Relaxed structures: PtCu2

Films of PtCu2 with (11-20) faces were cut to different thicknesses. Each has the bulk's composition, and bare surfaces. Indices refer to the conventional cell of the ordered crystal (P-3m1). On the cubic axes of the simpler crystal in which Cu and Pt aren't told apart, (11-20) is of the type {110}. The in-plane lattice was held at the bulk's, and all atoms relaxed.

The (11-20) surface of PtCu2 (P-3m1), 4.0 Å film, relaxed in r2SCAN:
18
Lattice="12.5348 0 0 0 4.6484 0 0 0 15.669" pbc="T T F"
Pt 10.409 0.777 6.516
Pt 2.126 3.871 6.516
Cu 4.262 0.743 6.627
Cu 0 2.324 6.581
Cu 8.273 3.905 6.627
Cu 6.267 2.324 6.66
Cu 0 0 7.834
Cu 6.267 0 7.834
Pt 2.118 1.548 7.834
Cu 8.294 1.579 7.834
Cu 4.24 3.069 7.834
Pt 10.417 3.1 7.834
Cu 4.262 0.743 9.042
Cu 6.267 2.324 9.009
Cu 8.273 3.905 9.042
Cu 0 2.324 9.088
Pt 10.409 0.777 9.153
Pt 2.126 3.871 9.153

The (11-20) surface of PtCu2 (P-3m1), 4.0 Å film, relaxed in PBEsol:
18
Lattice="12.491 0 0 0 4.6228 0 0 0 15.669" pbc="T T F"
Pt 10.372 0.774 6.524
Pt 2.119 3.848 6.524
Cu 4.243 0.739 6.628
Cu 0 2.311 6.587
Cu 8.248 3.884 6.628
Cu 6.246 2.311 6.659
Cu 0 0 7.834
Cu 6.246 0 7.834
Pt 2.11 1.538 7.834
Cu 8.266 1.571 7.834
Cu 4.225 3.052 7.834
Pt 10.381 3.084 7.834
Cu 4.243 0.739 9.04
Cu 6.246 2.311 9.01
Cu 8.248 3.884 9.04
Pt 10.372 0.774 9.145
Cu 0 2.311 9.082
Pt 2.119 3.848 9.145

The (11-20) surface of PtCu2 (P-3m1), 5.3 Å film, relaxed in r2SCAN:
24
Lattice="12.5348 0 0 0 4.6484 0 0 0 17.0035" pbc="T T F"
Pt 10.402 0.744 6.484
Pt 2.132 3.905 6.484
Cu 0 2.324 6.579
Cu 4.243 0.793 6.725
Cu 8.292 3.856 6.725
Cu 6.267 2.324 6.772
Cu 0 0 7.726
Cu 6.267 0 7.812
Cu 8.303 1.52 7.777
Pt 2.089 1.589 7.793
Cu 4.231 3.128 7.777
Pt 10.446 3.06 7.793
Pt 10.446 0.736 9.21
Cu 4.231 0.804 9.227
Cu 6.267 2.324 9.191
Cu 8.303 3.844 9.227
Pt 2.089 3.913 9.21
Cu 0 2.324 9.277
Cu 6.267 0 10.231
Cu 8.292 1.531 10.279
Cu 4.243 3.117 10.279
Cu 0 0 10.424
Pt 2.132 1.58 10.52
Pt 10.402 3.068 10.52

The (11-20) surface of PtCu2 (P-3m1), 5.3 Å film, relaxed in PBEsol:
24
Lattice="12.491 0 0 0 4.6228 0 0 0 17.0035" pbc="T T F"
Pt 10.368 0.744 6.502
Pt 2.123 3.879 6.502
Cu 0 2.311 6.596
Cu 4.228 0.784 6.725
Cu 8.263 3.838 6.725
Cu 6.246 2.311 6.772
Cu 0 0 7.742
Cu 6.246 0 7.816
Cu 8.272 1.515 7.784
Pt 2.087 1.575 7.799
Pt 10.404 3.048 7.799
Cu 4.219 3.108 7.784
Pt 10.404 0.737 9.205
Cu 4.219 0.796 9.22
Cu 6.246 2.311 9.188
Cu 8.272 3.826 9.22
Pt 2.087 3.886 9.205
Cu 0 2.311 9.261
Cu 6.246 0 10.232
Cu 8.263 1.527 10.278
Cu 4.228 3.096 10.278
Cu 0 0 10.407
Pt 2.123 1.567 10.502
Pt 10.368 3.056 10.502

The (11-20) surface of PtCu2 (P-3m1), 6.7 Å film, relaxed in r2SCAN:
30
Lattice="12.5348 0 0 0 4.6484 0 0 0 18.3379" pbc="T T F"
Pt 10.37 0.776 6.555
Cu 0 2.324 6.591
Pt 2.165 3.873 6.555
Cu 4.289 0.754 6.697
Cu 8.246 3.895 6.697
Cu 6.267 2.324 6.758
Cu 0 0 7.728
Pt 2.117 1.555 7.752
Pt 10.417 3.093 7.752
Cu 6.267 0 7.882
Cu 8.27 1.56 7.852
Cu 4.265 3.088 7.852
Cu 4.263 0.794 9.169
Pt 10.442 0.763 9.169
Cu 0 2.324 9.169
Cu 6.267 2.324 9.169
Pt 2.093 3.885 9.169
Cu 8.272 3.855 9.169
Cu 6.267 0 10.456
Cu 8.27 1.56 10.486
Cu 4.265 3.088 10.486
Cu 0 0 10.61
Pt 2.117 1.555 10.586
Pt 10.417 3.093 10.586
Cu 4.289 0.754 11.641
Cu 6.267 2.324 11.58
Cu 8.246 3.895 11.641
Cu 0 2.324 11.747
Pt 10.37 0.776 11.783
Pt 2.165 3.873 11.783

The (11-20) surface of PtCu2 (P-3m1), 6.7 Å film, relaxed in PBEsol:
30
Lattice="12.491 0 0 0 4.6228 0 0 0 18.3379" pbc="T T F"
Pt 10.34 0.771 6.56
Cu 0 2.311 6.602
Pt 2.152 3.852 6.56
Cu 4.267 0.747 6.703
Cu 8.224 3.876 6.703
Cu 6.246 2.311 6.763
Cu 0 0 7.749
Pt 2.11 1.547 7.764
Pt 10.381 3.076 7.764
Cu 6.246 0 7.888
Cu 8.246 1.552 7.856
Cu 4.245 3.071 7.856
Cu 4.244 0.788 9.169
Pt 10.401 0.76 9.169
Cu 0 2.311 9.169
Cu 6.246 2.311 9.169
Cu 8.247 3.835 9.169
Pt 2.09 3.863 9.169
Cu 6.246 0 10.45
Cu 8.246 1.552 10.482
Cu 4.245 3.071 10.482
Cu 0 0 10.589
Pt 2.11 1.547 10.574
Pt 10.381 3.076 10.574
Cu 4.267 0.747 11.634
Cu 6.246 2.311 11.575
Cu 8.224 3.876 11.634
Cu 0 2.311 11.736
Pt 10.34 0.771 11.778
Pt 2.152 3.852 11.778
